Relaxed structures: NbV2Si6

In NbV2Si6, every V atom was replaced by Mo or W. Each began in the structure of NbV2Si6, and the atoms and the lattice relaxed within its symmetry.

NbV2Si6 (C222), relaxed in N12 (VASP):
{"group": "C222", "cell": {"a": 4.658, "b": 8.002, "c": 6.391}, "sites": [["Nb", "2a", 0, 0, 0], ["Si", "4g", 0, 0.3377, 0], ["Si", "8l", 0.2395, 0.4161, 0.3401], ["V", "4k", 0.25, 0.25, 0.6678]]}

NbMo2Si6 (C222), relaxed in N12 (VASP):
{"group": "C222", "cell": {"a": 4.688, "b": 8.06, "c": 6.527}, "sites": [["Mo", "4k", 0.25, 0.25, 0.6649], ["Nb", "2a", 0, 0, 0], ["Si", "4g", 0, 0.3373, 0], ["Si", "8l", 0.2428, 0.4181, 0.3349]]}

NbW2Si6 (C222), relaxed in N12 (VASP):
{"group": "C222", "cell": {"a": 4.691, "b": 8.064, "c": 6.532}, "sites": [["Nb", "2a", 0, 0, 0], ["Si", "4g", 0, 0.3381, 0], ["Si", "8l", 0.2433, 0.4186, 0.3344], ["W", "4k", 0.25, 0.25, 0.6649]]}
